Relaxed structures from a DFT study of B on O's site in HfSiO4 (I41/amd)

They can include metastable forms and reference structures, such as a clean host or a free molecule. Learned potentials proposed many of the starting structures, and made any amorphous part.

A periodic cell (BHf16O63Si16, charge -3), relaxed in r2SCAN:
96
Lattice="6.5812 -6.5812 5.9708 6.5812 6.5812 5.9708 -6.5812 -6.5812 5.9708" pbc="T T T"
O -1.314 -1.924 2.698
O 1.313 -1.923 2.696
Si 0 -1.481 3.556
Hf 3.257 1.652 3.735
O 3.266 -0.427 4.138
O 3.358 -2.868 4.152
O 0.001 -2.743 4.783
O 0 -0.349 4.763
Hf 0 -4.829 5.19
Si 3.302 -1.648 5.21
O -4.454 -4.921 5.593
O 4.452 -4.921 5.592
O 4.507 1.628 5.616
O -2.049 -4.923 5.658
O 2.05 -4.922 5.657
O 2.088 1.625 5.678
O 2.087 -1.642 6.281
O 4.504 -1.623 6.303
Hf 0 -1.609 6.617
Hf 6.583 4.879 6.634
Si -3.291 -4.945 6.714
Si 3.29 -4.945 6.714
Hf 6.582 -1.667 6.699
Si 3.314 1.627 6.724
O 0.001 -6.129 7.127
O 0 -3.688 7.118
O 6.582 0.388 7.145
O 6.581 2.774 7.071
O 6.582 -3.589 7.254
B 6.579 -6.363 7.418
O -3.291 -6.153 7.804
O 3.29 -6.152 7.805
O -3.303 -3.719 7.784
O 3.304 -3.718 7.784
O 3.356 0.406 7.785
O 3.29 2.845 7.786
Hf -3.321 -8.251 8.19
Hf 3.322 -8.252 8.193
Si 0 -4.914 8.195
Hf 3.303 -1.647 8.201
Si 6.582 1.624 8.204
Si 6.582 -4.848 8.331
O -1.216 -8.235 8.627
O 1.216 -8.235 8.626
O -1.228 -1.643 8.57
O 1.228 -1.644 8.569
O 5.353 -1.603 8.662
O 7.81 -1.603 8.663
O -1.228 -4.939 9.258
O 1.228 -4.937 9.258
O 5.363 1.66 9.282
O 7.801 1.661 9.283
O 5.355 -4.662 9.446
O 7.808 -4.663 9.446
Si 0 -1.682 9.628
Si 0 -8.276 9.717
Hf 3.324 -4.928 9.709
Si 6.581 -1.579 9.724
Hf 3.249 1.654 9.7
Hf 9.913 1.654 9.696
O 3.223 -9.45 10.123
O 3.316 -7.008 10.109
O 3.284 -2.857 10.097
O 9.88 -2.857 10.097
O 3.29 -0.43 10.114
O 9.873 -0.431 10.115
O -0.001 -2.942 10.643
O 0 -7.006 10.749
O 0.002 -0.492 10.714
O -0.001 -9.445 10.826
O 6.581 -0.345 10.778
O 6.582 -2.754 10.855
Si 3.279 -8.229 11.18
Hf 0.001 -4.958 11.172
Hf 6.581 -4.854 11.236
Si 3.309 -1.652 11.182
Si 9.855 -1.653 11.183
Hf 0 -11.765 11.585
O 2.074 -4.952 11.588
O 4.493 -4.957 11.65
O 2.112 -1.735 12.249
O 11.052 -1.735 12.249
O 2.077 -8.204 12.273
O 4.495 -8.224 12.251
O 4.523 -1.622 12.262
O 8.64 -1.623 12.263
Si 3.268 -4.954 12.696
Hf 6.581 -1.608 12.707
O 6.581 -6.144 13.069
O 6.58 -3.707 13.121
O 3.227 -6.177 13.756
O 3.294 -3.736 13.757
Hf 3.278 -8.229 14.17
Si 6.581 -4.952 14.199
O 5.301 -4.988 15.158
O 7.865 -4.987 15.153

A periodic cell (BHf16O63Si16, charge -1, atomic moments summing to 1.2 μB), relaxed in r2SCAN:
96
Lattice="6.5812 -6.5812 5.9708 6.5812 6.5812 5.9708 -6.5812 -6.5812 5.9708" pbc="T T T"
O -1.244 -1.744 2.668
O 1.244 -1.743 2.668
Si 0 -1.639 3.696
Hf 3.272 1.654 3.742
O 3.312 -2.862 4.147
O 3.28 -0.424 4.139
O 0 -2.841 4.817
O 0 -0.398 4.76
Hf 0 -4.917 5.23
Si 3.294 -1.641 5.215
O -4.493 -4.911 5.614
O 4.493 -4.91 5.613
O 4.511 1.636 5.635
O -2.073 -4.94 5.652
O 2.073 -4.94 5.651
O 2.083 1.633 5.674
O 2.076 -1.64 6.285
O 4.506 -1.63 6.3
Hf 6.582 4.828 6.598
Si -3.305 -4.936 6.718
Si 3.305 -4.935 6.718
Hf 0 -1.639 6.673
Hf 6.582 -1.642 6.703
Si 3.306 1.636 6.729
O 0 -6.146 7.13
O 0 -3.717 7.127
O 6.581 0.395 7.145
O 6.582 2.787 7.112
O 6.582 -3.606 7.172
B 6.58 -6.268 7.251
O -3.325 -6.149 7.801
O 3.325 -6.148 7.801
O -3.298 -3.715 7.79
O 3.297 -3.716 7.79
O 3.318 0.42 7.803
O 3.294 2.851 7.805
Hf -3.314 -8.233 8.201
Hf 3.314 -8.233 8.202
Si 0 -4.934 8.209
Hf 3.299 -1.647 8.204
Si 6.582 1.611 8.22
Si 6.581 -4.782 8.306
O -1.221 -8.23 8.622
O 1.221 -8.23 8.622
O -1.222 -1.671 8.572
O 1.222 -1.671 8.572
O 5.358 -1.622 8.65
O 7.805 -1.621 8.65
O -1.223 -4.951 9.277
O 1.223 -4.95 9.277
O 5.365 1.641 9.297
O 7.798 1.64 9.298
O 5.358 -4.708 9.409
O 7.804 -4.709 9.409
Si 0 -1.684 9.635
Si 0 -8.252 9.697
Hf 3.309 -4.927 9.715
Si 6.581 -1.614 9.719
Hf 3.284 1.647 9.709
Hf 9.878 1.648 9.706
O 3.27 -9.443 10.117
O 3.303 -7.005 10.11
O 3.284 -2.857 10.105
O 9.879 -2.857 10.105
O 3.283 -0.428 10.118
O 9.882 -0.428 10.119
O 0 -2.922 10.689
O 0 -0.467 10.685
O 0 -9.457 10.78
O 0 -7.02 10.765
O 6.582 -2.796 10.841
O 6.581 -0.39 10.787
Hf 0.001 -11.585 11.218
Si 3.288 -8.222 11.186
Hf 0.001 -4.971 11.185
Hf 6.581 -4.892 11.225
Si 9.862 -1.65 11.188
Si 3.301 -1.65 11.188
O 2.07 -4.946 11.606
O 4.499 -4.948 11.645
O 2.076 -8.211 12.27
O 4.506 -8.222 12.255
O 2.093 -1.712 12.257
O 11.07 -1.713 12.257
O 4.512 -1.628 12.272
O 8.651 -1.627 12.273
Si 3.275 -4.945 12.7
Hf 6.581 -1.631 12.699
O 6.581 -6.161 13.091
O 6.582 -3.72 13.119
O 3.263 -6.162 13.774
O 3.287 -3.73 13.775
Hf 3.282 -8.228 14.172
Si 6.581 -4.953 14.183
O 5.354 -4.965 15.24
O 7.809 -4.966 15.239

A periodic cell (BHf16O63Si16, charge +1), relaxed in r2SCAN:
96
Lattice="6.5812 -6.5812 5.9708 6.5812 6.5812 5.9708 -6.5812 -6.5812 5.9708" pbc="T T T"
B -0.006 -0.247 1.911
O -1.121 -1.276 2.573
O 1.118 -1.279 2.57
Hf 3.29 1.669 3.745
Si 0.001 -1.524 3.778
O 3.227 -2.835 4.107
O 3.292 -0.417 4.138
O 0 -2.822 4.708
O 0.001 -0.361 4.878
Hf -0.001 -4.926 5.203
Si 3.285 -1.637 5.213
O -4.522 -4.968 5.639
O 4.522 -4.969 5.639
O -2.081 -4.915 5.627
O 2.082 -4.917 5.626
O 4.527 1.642 5.628
O 2.089 1.666 5.684
O 4.512 -1.685 6.283
O 2.07 -1.628 6.287
Hf 6.584 4.676 6.487
Si -3.297 -4.927 6.712
Si 3.297 -4.926 6.711
Hf 6.582 -1.737 6.723
Hf 0 -1.604 6.723
Si 3.323 1.655 6.727
O 0.001 -6.131 7.094
O 6.582 -3.92 7.108
O 0.001 -3.696 7.102
O 6.581 0.331 7.129
O 6.581 2.756 7.123
O -3.32 -6.141 7.792
O 3.321 -6.141 7.793
O -3.28 -3.711 7.787
O 3.28 -3.711 7.787
O 3.326 0.433 7.8
O 3.341 2.878 7.803
Hf -3.255 -8.2 8.191
Hf 3.253 -8.2 8.193
Si 0 -4.92 8.181
Hf 3.298 -1.647 8.197
Si 6.582 1.542 8.206
Si 6.581 -4.965 8.373
O -1.218 -8.226 8.621
O 1.217 -8.226 8.62
O 5.373 -1.701 8.614
O 7.791 -1.701 8.615
O -1.224 -1.616 8.581
O 1.225 -1.615 8.58
O -1.216 -4.972 9.26
O 1.216 -4.971 9.26
O 5.369 1.612 9.282
O 7.793 1.612 9.283
O 5.342 -4.738 9.408
O 7.821 -4.74 9.408
Si 0 -1.641 9.631
Si 0 -8.262 9.698
Hf 3.291 -4.911 9.719
Si 6.582 -1.645 9.703
Hf 3.304 1.642 9.699
Hf 9.859 1.641 9.696
O 3.356 -9.415 10.077
O 3.289 -6.997 10.109
O 3.27 -2.849 10.103
O 9.893 -2.849 10.104
O 3.301 -0.424 10.109
O 9.864 -0.426 10.11
O 0 -2.931 10.626
O 0 -0.457 10.747
O -0.001 -9.485 10.773
O 0 -7.062 10.785
O 6.583 -2.797 10.849
O 6.582 -0.4 10.75
Hf 0.001 -5.034 11.145
Hf 0.001 -11.55 11.15
Si 3.296 -8.217 11.183
Si 3.299 -1.641 11.183
Si 9.866 -1.643 11.185
Hf 6.58 -4.851 11.27
O 2.054 -4.939 11.6
O 4.492 -4.916 11.656
O 2.07 -8.267 12.254
O 4.512 -8.209 12.256
O 2.083 -1.696 12.258
O 11.081 -1.698 12.26
O 4.505 -1.617 12.279
O 8.659 -1.617 12.279
Si 3.259 -4.927 12.699
Hf 6.581 -1.609 12.678
O 6.582 -6.126 13.127
O 6.582 -3.683 13.133
O 3.254 -6.149 13.77
O 3.241 -3.702 13.773
Hf 3.284 -8.228 14.165
Si 6.581 -4.913 14.193
O 5.357 -4.923 15.26
O 7.806 -4.923 15.26

A periodic cell (BHf16O63Si16, charge +3), relaxed in r2SCAN:
96
Lattice="6.5812 -6.5812 5.9708 6.5812 6.5812 5.9708 -6.5812 -6.5812 5.9708" pbc="T T T"
B 1.427 0.215 2.264
O -1.146 -1.616 2.575
O 1.257 -1.183 2.712
Si -0.058 -1.574 3.766
Hf 3.391 1.719 3.837
O 3.268 -2.841 4.112
O 3.369 -0.401 4.099
O 0.064 -2.847 4.732
O -0.105 -0.398 4.853
Hf -0.011 -4.945 5.214
Si 3.292 -1.612 5.203
O -4.578 -4.858 5.58
O 2.076 -4.933 5.619
O 2.071 1.656 5.616
O -2.121 -5.015 5.692
O 4.528 -4.98 5.651
O 4.511 1.691 5.657
O 2.061 -1.595 6.271
O 4.502 -1.647 6.287
Hf 6.525 4.815 6.634
Si -3.394 -4.9 6.671
Si 3.284 -4.933 6.71
Hf -0.002 -1.63 6.742
Hf 6.565 -1.631 6.713
Si 3.27 1.657 6.729
O 0.01 -6.143 7.108
O 6.553 -3.815 7.066
O -0.017 -3.707 7.102
O 6.558 0.43 7.115
O 6.609 2.865 7.157
O -3.787 -6.238 7.677
O 3.3 -6.146 7.798
O -3.306 -3.802 7.849
O 3.275 -3.713 7.782
O 3.282 0.437 7.798
O 3.283 2.879 7.793
Si 6.492 -5.006 8.133
Hf -3.163 -8.361 8.194
Hf 3.275 -8.22 8.215
Si 0.002 -4.923 8.181
Hf 3.278 -1.644 8.202
Si 6.561 1.619 8.221
O -1.19 -8.187 8.59
O 1.227 -8.206 8.607
O 5.355 -1.656 8.602
O 7.783 -1.68 8.589
O -1.235 -1.599 8.643
O 1.197 -1.613 8.631
O 7.852 -5.223 9.195
O -1.231 -4.976 9.253
O 1.197 -4.916 9.281
O 5.376 -4.94 9.285
O 5.349 1.641 9.304
O 7.783 1.619 9.286
Si 0.022 -8.179 9.683
Hf 3.263 -4.929 9.685
Si 6.573 -1.663 9.679
Si -0.016 -1.597 9.713
Hf 3.275 1.634 9.678
Hf 9.832 1.614 9.703
O 3.331 -9.447 10.097
O 3.312 -7.016 10.114
O 3.283 -2.867 10.105
O 9.858 -2.845 10.124
O 3.232 -0.43 10.135
O 9.845 -0.426 10.097
O -0.029 -9.4 10.748
O 6.614 -2.901 10.735
O 0.004 -6.986 10.774
O -0.052 -2.854 10.766
O 6.574 -0.451 10.769
O 0.001 -0.407 10.868
Hf -0.031 -11.418 11.048
Si 3.295 -8.241 11.189
Hf 0.022 -4.955 11.185
Si 3.249 -1.663 11.195
Si 9.852 -1.617 11.191
Hf 6.519 -4.926 11.26
O 2.055 -4.946 11.595
O 4.482 -4.924 11.607
O 2.065 -8.266 12.258
O 4.501 -8.272 12.287
O 2.033 -1.749 12.296
O 4.478 -1.637 12.282
O 8.653 -1.634 12.276
O 11.081 -1.62 12.257
Hf 6.603 -1.624 12.647
Si 3.262 -4.97 12.675
O 6.555 -6.131 13.095
O 6.543 -3.693 13.078
O 3.268 -6.176 13.755
O 3.256 -3.756 13.771
Hf 3.279 -8.228 14.16
Si 6.552 -4.908 14.151
O 5.336 -4.902 15.233
O 7.77 -4.905 15.219

A periodic cell (BHf16O63Si16, charge +2, atomic moments summing to 0.6 μB), relaxed in r2SCAN:
96
Lattice="6.5812 -6.5812 5.9708 6.5812 6.5812 5.9708 -6.5812 -6.5812 5.9708" pbc="T T T"
B 1.462 0.166 2.242
O -1.136 -1.589 2.601
O 1.311 -1.243 2.757
Si -0.027 -1.589 3.775
Hf 3.354 1.699 3.814
O 3.27 -2.842 4.113
O 3.392 -0.405 4.121
O 0.057 -2.862 4.743
O -0.089 -0.419 4.869
Hf -0.028 -4.948 5.216
Si 3.301 -1.621 5.21
O -4.579 -4.895 5.594
O 2.035 -4.942 5.627
O 4.454 -4.914 5.591
O 2.059 1.652 5.596
O 4.498 1.696 5.649
O -2.126 -5.016 5.694
O 4.506 -1.654 6.298
O 2.067 -1.608 6.274
Si -3.395 -4.918 6.682
Si 3.256 -4.928 6.701
Hf -0.001 -1.629 6.744
Hf 6.575 -1.639 6.722
Si 3.259 1.659 6.715
Hf 6.55 4.958 6.668
O -0.007 -6.149 7.121
O 6.592 -3.782 7.089
O -0.029 -3.708 7.108
O 6.55 0.463 7.113
O 6.605 2.921 7.167
O -3.697 -6.246 7.732
O 3.274 -6.146 7.784
O -3.319 -3.798 7.843
O 3.266 -3.714 7.781
O 3.267 0.439 7.788
O 3.265 2.876 7.786
Si 6.356 -5.145 7.977
Hf -3.146 -8.368 8.2
Hf 3.289 -8.218 8.209
Si -0.01 -4.923 8.19
Hf 3.285 -1.646 8.203
Si 6.552 1.664 8.212
O -1.176 -8.198 8.597
O 1.239 -8.206 8.612
O -1.229 -1.604 8.646
O 1.201 -1.61 8.629
O 5.358 -1.644 8.605
O 7.791 -1.646 8.592
O 7.802 -5.292 9.142
O -1.244 -4.957 9.26
O 5.366 -4.958 9.284
O 1.191 -4.906 9.284
O 7.773 1.632 9.284
O 5.337 1.653 9.3
Si 0.035 -8.171 9.694
Hf 3.274 -4.933 9.683
Si 6.579 -1.661 9.676
Si -0.008 -1.598 9.718
Hf 3.258 1.633 9.682
Hf 9.826 1.618 9.705
O 3.332 -9.451 10.1
O 3.311 -7.019 10.112
O 3.292 -2.868 10.104
O 9.856 -2.851 10.118
O 3.248 -0.435 10.13
O 9.854 -0.43 10.102
O 6.623 -2.898 10.728
O -0.018 -9.391 10.759
O 0.011 -6.971 10.776
O -0.028 -2.827 10.787
O 6.572 -0.451 10.772
O 0.004 -0.389 10.847
Hf -0.067 -11.42 11.107
Si 3.3 -8.242 11.189
Hf 0.011 -4.918 11.2
Hf 6.517 -4.935 11.198
Si 3.267 -1.666 11.195
Si 9.863 -1.627 11.191
O 2.057 -4.942 11.596
O 4.484 -4.93 11.605
O 2.074 -8.258 12.259
O 4.504 -8.273 12.289
O 2.067 -1.736 12.304
O 4.5 -1.651 12.276
O 8.657 -1.639 12.271
O 11.081 -1.624 12.267
Si 3.265 -4.974 12.674
Hf 6.613 -1.633 12.652
O 6.557 -6.13 13.093
O 6.55 -3.699 13.069
O 3.27 -6.18 13.754
O 3.265 -3.762 13.769
Hf 3.281 -8.233 14.164
Si 6.552 -4.908 14.153
O 5.332 -4.901 15.231
O 7.765 -4.901 15.229

A periodic cell (BHf16O63Si16, charge +5), relaxed in r2SCAN:
96
Lattice="6.5812 -6.5812 5.9708 6.5812 6.5812 5.9708 -6.5812 -6.5812 5.9708" pbc="T T T"
O -1.215 -1.773 2.581
O 1.209 -1.746 2.639
Si -0.025 -1.726 3.725
Hf 3.308 1.626 3.72
O 3.289 -0.464 4.127
O 3.38 -2.916 4.171
O -0.026 -0.45 4.737
O -0.018 -2.902 4.876
Hf -0.031 -5.015 5.094
Si 3.305 -1.67 5.223
O -4.513 -4.998 5.647
O -2.052 -4.879 5.622
O 2.053 -4.864 5.606
O 4.526 1.634 5.636
O 2.087 1.659 5.591
O 4.574 -5.183 5.734
O 2.071 -1.666 6.288
O 4.513 -1.69 6.316
B 4.834 -6.407 6.597
Hf 0.007 -1.486 6.626
Si -3.261 -4.93 6.717
Si 3.199 -4.846 6.694
Hf 6.59 -1.655 6.74
Si 3.293 1.642 6.686
Hf 6.736 4.674 6.771
O 0.031 -5.987 7.022
O 6.6 -3.791 7.047
O 6.242 -6.25 7.055
O 6.595 0.365 7.119
O 6.567 2.759 7.093
O 3.685 -6.257 7.526
O -3.258 -6.158 7.781
O 3.228 -3.763 7.845
O -3.254 -3.721 7.803
O 0.033 -3.416 7.826
O 3.28 0.442 7.782
O 3.34 2.865 7.776
Hf -3.238 -8.196 8.224
Si 6.558 -4.934 8.189
Hf 3.302 -1.598 8.202
Si 6.576 1.554 8.188
Hf 3.224 -8.339 8.319
Si 0.036 -5.003 8.289
O -1.192 -8.162 8.579
O 1.21 -8.133 8.589
O 5.381 -1.7 8.618
O 7.81 -1.72 8.592
O -1.242 -1.473 8.655
O 1.264 -1.457 8.666
O 7.801 -5.036 9.196
Si 0.014 -2.311 9.201
O 7.787 1.636 9.249
O -1.183 -5.083 9.347
O 1.298 -5.139 9.293
O 5.356 -4.91 9.259
O 5.368 1.592 9.259
Hf 9.84 1.647 9.581
Si -0.005 -8.149 9.663
Si 6.608 -1.698 9.679
Hf 3.32 1.617 9.683
Hf 3.322 -4.873 9.811
O 3.231 -9.452 10.125
O 3.329 -7.011 10.061
O 3.268 -2.836 10.12
O 10.006 -2.849 10.128
O 3.372 -0.399 10.107
O 9.735 -0.379 10.055
O 0.021 -9.392 10.726
O 0.041 -2.877 10.711
O -0.002 -7.036 10.818
O 6.641 -2.881 10.792
O 6.631 -0.473 10.758
Hf 0.122 -11.277 11.068
Si 9.906 -1.581 11.107
Si 3.293 -8.204 11.19
Hf 0.002 -5.047 11.206
Hf 6.609 -4.929 11.16
Si 3.321 -1.608 11.18
O 2.087 -4.903 11.612
O 4.53 -4.897 11.597
O 11.366 -1.162 11.954
O 2.056 -1.556 12.227
O 2.075 -8.211 12.257
O 4.522 -8.214 12.251
O 8.839 -1.656 12.322
O 4.524 -1.642 12.27
Hf 6.596 -1.652 12.646
Si 3.313 -4.904 12.674
O 6.591 -6.09 13.026
O 6.6 -3.678 13.123
O 3.313 -6.124 13.736
O 3.296 -3.691 13.756
Hf 3.298 -8.215 14.134
Si 6.586 -4.926 14.157
O 5.412 -4.977 15.307
O 7.811 -4.937 15.25

A periodic cell (BHf16O63Si16, charge +4, atomic moments summing to 0.5 μB), relaxed in r2SCAN:
96
Lattice="6.5812 -6.5812 5.9708 6.5812 6.5812 5.9708 -6.5812 -6.5812 5.9708" pbc="T T T"
O -1.14 -1.615 2.563
O 1.266 -1.244 2.703
B 2.005 -0.002 2.961
O 1.273 1.236 3.171
Si -0.071 -1.596 3.768
Hf 3.459 1.907 3.854
O 3.26 -2.777 4.051
O 2.982 -0.294 4.068
O 0.014 -2.86 4.744
O -0.076 -0.404 4.846
Hf -0.031 -4.948 5.215
Si 3.196 -1.607 5.179
O 2.066 -4.907 5.614
O 4.515 -4.943 5.626
O 2.075 1.732 5.589
O -4.6 -4.982 5.662
O -2.14 -5.036 5.705
O 4.515 1.705 5.655
O 4.458 -1.522 6.184
O 2.014 -1.636 6.274
Hf 6.531 4.796 6.629
Si -3.389 -4.974 6.73
Si 3.282 -4.915 6.697
Hf 6.549 -1.612 6.689
Si 3.259 1.683 6.723
Hf -0.043 -1.637 6.753
O 0.001 -6.148 7.104
O 6.592 -3.823 7.083
O -0.038 -3.707 7.105
O 6.556 0.436 7.104
O 6.625 2.861 7.151
O -3.577 -6.295 7.822
O 3.31 -6.13 7.787
O 3.299 -3.693 7.761
O 3.242 0.453 7.777
O 3.287 2.892 7.795
O -3.328 -3.801 7.855
Hf -3.117 -8.476 8.044
Hf 3.271 -8.217 8.22
Si 6.483 -5 8.156
Si 0.008 -4.925 8.173
Hf 3.254 -1.629 8.183
Si 6.556 1.618 8.22
O -1.215 -8.17 8.592
O 1.216 -8.218 8.598
O 5.343 -1.667 8.559
O 7.772 -1.667 8.573
O -1.251 -1.598 8.648
O 1.182 -1.604 8.632
O -1.215 -4.961 9.27
O 1.206 -4.917 9.265
O 5.398 -4.916 9.319
O 5.337 1.634 9.296
O 7.777 1.63 9.286
Si 0.012 -8.183 9.674
Hf 3.264 -4.935 9.664
Si 6.557 -1.666 9.655
Si -0.027 -1.592 9.717
Hf 3.271 1.63 9.692
Hf 9.824 1.63 9.702
O 3.305 -9.465 10.111
O 3.313 -7.028 10.097
O 3.263 -2.881 10.071
O 9.862 -2.755 10.122
O 3.251 -0.439 10.099
O 9.844 -0.374 10.099
O 6.63 -2.904 10.713
O -0.041 -9.395 10.755
O 0 -6.979 10.754
O -0.051 -2.855 10.766
O 6.558 -0.456 10.752
O -0.009 -0.409 10.881
Hf -0.038 -11.418 11.053
Si 3.256 -1.675 11.144
Si 3.275 -8.247 11.183
Hf 0.04 -4.958 11.18
Si 9.862 -1.538 11.207
Hf 6.516 -4.918 11.275
O 2.059 -4.976 11.569
O 4.484 -4.952 11.594
O 2.043 -8.252 12.247
O 4.507 -1.705 12.213
O 4.478 -8.262 12.285
O 2.065 -1.729 12.274
O 8.661 -1.598 12.278
O 11.091 -1.596 12.26
Si 3.261 -5.031 12.643
Hf 6.626 -1.618 12.629
O 6.567 -6.122 13.097
O 6.538 -3.686 13.08
O 3.258 -6.199 13.747
O 3.247 -3.815 13.729
Hf 3.257 -8.208 14.14
Si 6.555 -4.901 14.159
O 5.328 -4.893 15.226
O 7.767 -4.891 15.241

A periodic cell (BHf16O63Si16, charge +5), relaxed in r2SCAN:
96
Lattice="6.5812 -6.5812 5.9708 6.5812 6.5812 5.9708 -6.5812 -6.5812 5.9708" pbc="T T T"
O 1.156 -1.666 2.566
Hf 3.3 1.591 3.682
Si 0.081 -1.641 3.76
O 3.252 -0.484 4.128
O 3.251 -2.919 4.15
O -0.04 -2.921 4.714
O 0.056 -0.497 4.896
Hf 0.015 -4.964 5.218
Si 3.283 -1.698 5.217
O -4.541 -4.971 5.642
O -2.077 -4.922 5.619
O 2.068 1.619 5.623
O 4.499 1.578 5.602
O 2.132 -5.07 5.722
O 4.604 -4.988 5.669
O 2.079 -1.71 6.323
O 4.519 -1.687 6.267
Hf 6.602 -1.577 6.649
Hf 6.638 4.746 6.644
Si 3.392 -4.979 6.737
Si -3.299 -4.95 6.705
Si 3.298 1.541 6.676
Hf 0.03 -1.68 6.794
O -0.014 -6.138 7.128
O 0.03 -3.721 7.101
O 6.614 0.445 7.077
O 6.545 -3.807 7.171
O 6.509 2.843 7.186
O 3.594 -6.297 7.825
O -3.244 -6.181 7.77
O -3.343 -3.727 7.773
O 3.26 0.375 7.784
O 3.341 2.752 7.768
O 3.334 -3.806 7.862
Hf 3.141 -8.489 8.061
Hf -3.288 -8.251 8.23
Si -0.018 -4.91 8.197
Hf 3.292 -1.634 8.169
Si 6.595 1.581 8.232
O 7.812 -1.615 8.514
O 5.359 -1.514 8.514
O -1.211 -8.238 8.632
O 1.22 -8.174 8.629
O 5.373 -7.783 8.634
Si 6.589 -4.341 8.662
O -1.195 -1.621 8.666
O 1.232 -1.603 8.673
B 4.619 -6.567 8.911
O 5.283 -5.318 9.192
O 7.788 -5.203 9.244
O 1.208 -4.963 9.278
O -1.216 -4.906 9.279
O 5.382 1.537 9.305
O 7.803 1.559 9.323
Si 6.573 -1.644 9.558
Si -0.008 -8.19 9.708
Hf 3.322 1.606 9.71
Hf 9.883 1.599 9.702
Hf 3.117 -4.7 9.84
Si 0.014 -1.583 9.751
O 3.356 -9.38 10.018
O 3.631 -6.907 10.028
O 6.447 -3.272 9.995
O 9.83 -2.915 10.071
O 3.334 -2.775 10.115
O 9.896 -0.474 10.118
O 3.308 -0.392 10.124
O 0.037 -9.394 10.79
O -0.013 -6.974 10.758
O 0.046 -2.861 10.787
O 6.596 -0.672 10.832
O -0.002 -0.407 10.927
Hf 0.031 -11.409 11.077
Si 3.402 -8.206 11.147
Hf -0.056 -4.954 11.187
Si 9.873 -1.716 11.156
Si 3.32 -1.572 11.218
Hf 6.629 -5.105 11.323
O 2.062 -4.888 11.634
O 4.505 -4.886 11.592
O 2.125 -8.113 12.129
O 8.623 -1.762 12.239
O 4.567 -8.25 12.267
O 11.076 -1.768 12.282
O 4.538 -1.684 12.277
O 2.085 -1.633 12.271
Si 3.309 -4.927 12.713
Hf 6.536 -1.565 12.778
O 6.605 -3.69 12.996
O 6.588 -6.137 13.141
O 3.336 -6.158 13.766
O 3.274 -3.721 13.787
Hf 3.328 -8.234 14.151
Si 6.594 -4.864 14.154
O 5.392 -4.861 15.245
O 7.815 -4.84 15.228

A periodic cell (BHf16O63Si16, charge +2, atomic moments summing to 0.7 μB), relaxed in r2SCAN:
96
Lattice="6.5812 -6.5812 5.9708 6.5812 6.5812 5.9708 -6.5812 -6.5812 5.9708" pbc="T T T"
O 1.183 -1.612 2.591
O -1.211 -1.278 2.613
Si 0.055 -1.557 3.741
Hf 3.271 1.635 3.709
O 3.252 -2.872 4.139
O 3.284 -0.444 4.149
O -0.063 -2.824 4.731
O 0.022 -0.372 4.824
Hf -0.001 -4.922 5.231
Si 3.285 -1.665 5.227
O -4.531 -4.997 5.642
O -2.084 -4.922 5.628
O 4.566 -4.847 5.564
O 2.083 1.648 5.63
O 4.512 1.627 5.627
O 2.123 -5.035 5.706
O 2.067 -1.677 6.306
O 4.507 -1.704 6.307
Hf 6.628 4.782 6.616
Si -3.3 -4.941 6.713
Si 3.406 -4.919 6.68
Hf 6.588 -1.679 6.729
Hf -0.011 -1.618 6.721
Si 3.298 1.604 6.702
O -0.017 -6.133 7.114
O 6.579 -3.891 7.081
O 0.02 -3.697 7.111
O 6.583 0.388 7.139
O 6.555 2.817 7.146
O 3.908 -6.246 7.644
B 5.365 -6.57 7.81
O -3.289 -6.155 7.797
O 3.287 -3.813 7.843
O -3.303 -3.721 7.782
O 3.303 0.397 7.786
O 3.291 2.815 7.807
Hf 3.191 -8.355 8.195
Hf -3.28 -8.224 8.218
Si 0.01 -4.917 8.195
Hf 3.291 -1.664 8.2
Si 6.585 1.593 8.227
Si 6.439 -4.938 8.321
O -1.223 -8.222 8.617
O 1.206 -8.185 8.614
O 5.371 -1.704 8.625
O 7.793 -1.661 8.603
O -1.212 -1.627 8.625
O 1.222 -1.598 8.622
O 1.251 -4.995 9.252
O 7.754 -4.986 9.278
O -1.202 -4.92 9.283
O 5.361 1.63 9.29
O 7.792 1.637 9.32
O 5.325 -4.613 9.481
Si -0.017 -8.203 9.693
Si 0.008 -1.618 9.696
Si 6.593 -1.637 9.703
Hf 3.313 1.616 9.709
Hf 9.871 1.629 9.7
Hf 3.276 -4.859 9.836
O 3.316 -9.426 10.086
O 3.273 -6.989 10.057
O 9.828 -2.88 10.093
O 3.233 -2.831 10.135
O 3.322 -0.424 10.1
O 9.926 -0.446 10.146
O 0.049 -2.878 10.739
O 0.026 -9.427 10.759
O -0.021 -7.015 10.791
O 6.664 -2.806 10.83
O -0.003 -0.423 10.833
O 6.568 -0.401 10.764
Hf 0.022 -11.451 11.073
Si 3.29 -8.195 11.171
Hf -0.024 -4.98 11.177
Hf 6.588 -4.871 11.242
Si 9.887 -1.687 11.193
Si 3.301 -1.612 11.199
O 2.052 -4.923 11.634
O 4.484 -4.943 11.683
O 2.067 -8.23 12.245
O 4.502 -8.185 12.258
O 11.098 -1.854 12.269
O 2.08 -1.601 12.268
O 4.511 -1.648 12.274
O 8.686 -1.594 12.307
Si 3.257 -4.94 12.736
Hf 6.567 -1.609 12.666
O 6.595 -6.134 13.095
O 6.609 -3.685 13.105
O 3.244 -6.158 13.804
O 3.25 -3.712 13.79
Hf 3.291 -8.24 14.175
Si 6.594 -4.917 14.155
O 5.374 -4.924 15.221
O 7.81 -4.919 15.24
